Relaxed structures: W3Mn3B4

A uniaxial stress strained W3Mn3B4 along [001]. Positive strain is tensile. Indices refer to the conventional cell of the ordered crystal (Amm2). On the tetragonal axes of the simpler crystal in which Mn and W aren't told apart, [001] is of the type <110>. The atoms and the rest of the lattice relaxed, so that the only stress is the imposed one.

W3Mn3B4 (Amm2), +1% uniaxial strain along [001], spin-polarized, relaxed in PBEsol (GPAW):
{"group": "Amm2", "cell": {"a": 3.129, "b": 8.024, "c": 7.994}, "sites": [["B", "2a", 0, 0, 0.1145], ["B", "2a", 0, 0, 0.8738], ["B", "4d", 0, 0.1125, 0.5095], ["Mn", "2b", 0.5, 0, 0.6776], ["Mn", "4d", 0, 0.2474, 0.748], ["W", "2b", 0.5, 0, 0.3262], ["W", "4e", 0.5, 0.1778, 0.9965]]}

W3Mn3B4 (Amm2), +2% uniaxial strain along [001], spin-polarized, relaxed in PBEsol (GPAW):
{"group": "Amm2", "cell": {"a": 3.117, "b": 8.015, "c": 8.073}, "sites": [["B", "2a", 0, 0, 0.1148], ["B", "2a", 0, 0, 0.874], ["B", "4d", 0, 0.1122, 0.5095], ["Mn", "2b", 0.5, 0, 0.6773], ["Mn", "4d", 0, 0.2472, 0.7478], ["W", "2b", 0.5, 0, 0.326], ["W", "4e", 0.5, 0.1779, 0.9967]]}

W3Mn3B4 (Amm2), +3% uniaxial strain along [001], spin-polarized, relaxed in PBEsol (GPAW):
{"group": "Amm2", "cell": {"a": 3.106, "b": 8.006, "c": 8.152}, "sites": [["B", "2a", 0, 0, 0.1152], ["B", "2a", 0, 0, 0.8742], ["B", "4d", 0, 0.1119, 0.5094], ["Mn", "2b", 0.5, 0, 0.6768], ["Mn", "4d", 0, 0.2471, 0.7477], ["W", "2b", 0.5, 0, 0.3259], ["W", "4e", 0.5, 0.178, 0.9969]]}

W3Mn3B4 (Amm2), +3% uniaxial strain along [001], other dimensions held, spin-polarized, relaxed in PBEsol (GPAW):
{"group": "Amm2", "cell": {"a": 3.142, "b": 8.031, "c": 8.152}, "sites": [["B", "2a", 0, 0, 0.115], ["B", "2a", 0, 0, 0.875], ["B", "4d", 0, 0.1122, 0.5087], ["Mn", "2b", 0.5, 0, 0.677], ["Mn", "4d", 0, 0.2471, 0.7479], ["W", "2b", 0.5, 0, 0.3258], ["W", "4e", 0.5, 0.178, 0.997]]}
